MoRh7 (Fm-3m)

The starting structure is a calculated one from the Alexandria database (agm003261839).

Method
Structure relaxed by r2SCAN in our DFT code. Relaxed separately: the hybrid HSE06 (our DFT code), PBEsol (our DFT code) and the machine-learned potential SevenNet-0.

Computing times, on virtual CPUs of a shared AMD EPYC server
Method | k-points | One run
r2SCAN (our DFT code) | 9×9×9 | 38 s on 1 CPU
PBEsol (our DFT code) | 9×9×9 | 25 s on 1 CPU
r2SCAN+SOC (VASP) | 9×9×9 | not given
TM (VASP) | 9×9×9 | not given
r2SCAN+D3(BJ) (our DFT code) | 9×9×9 | 24 s on 1 CPU
HISS (our DFT code) | 7×7×7 | 46 s on 6 CPUs
HSE06 (our DFT code) | 7×7×7 | 47 s on 6 CPUs
SevenNet-0 | n/a | under 1 s on 1 CPU
One run is the wall time to compute the 8-atom cell from scratch, at fixed geometry with those k-points, plus any analysis of its bands, orbitals and charges, which differs between methods.

The resistivity is only the part that phonons cause in a perfect, ordered crystal, by the Boltzmann equation with harmonic phonons and no thermal expansion. In tests, half of 74 compounds measured 1.1 to 2 times r2SCAN's value, or 1.2 to 2.1 times PBEsol's, in part from their defects. A quarter measured more, carbides often several times as much, and a few about a third less than was computed. HSE06 tends to make a metal's bands too wide and its moments too large, so a GGA is often nearer to measurement. The density of states is a broadened average over interpolated bands, and can be 20% or more from the value at the Fermi level itself.

Properties
Property | Method and value
Formation energy (eV/atom) | r2SCAN gives −0.094, HSE06 gives −0.111, PBEsol gives −0.102, SevenNet-0 gives −0.100
Volume per atom (Å³) | r2SCAN gives 13.88, HSE06 gives 13.64, PBEsol gives 13.66, SevenNet-0 gives 14.47
Resistivity from phonons at 300 K (mean over directions), in μΩ cm | r2SCAN gives 11.0, PBEsol gives 9.9
Bulk modulus (GPa) | HSE06 gives 301, PBEsol gives 300, SevenNet-0 gives 239
Density of states at E_F (states/eV per atom) | r2SCAN gives 0.99, HSE06 gives 0.72, PBEsol gives 1.01
Shear modulus (GPa) | HSE06 gives 183, PBEsol gives 173, SevenNet-0 gives 52
Debye temperature from elasticity (K) | HSE06 gives 531, PBEsol gives 517, SevenNet-0 gives 292

It has no band gap in r2SCAN, and the states at the Fermi level are mainly Rh d. It has none in HISS or HSE06 either.

Stability
At 0 K, r2SCAN finds no imaginary vibration in a supercell of 64 atoms.

Structure
Cubic, Fm-3m (No. 225), with a = 7.629 Å
Mo 4a (0, 0, 0)
Rh 4b (0, 0, 1/2), 24d (0, 1/4, 1/4)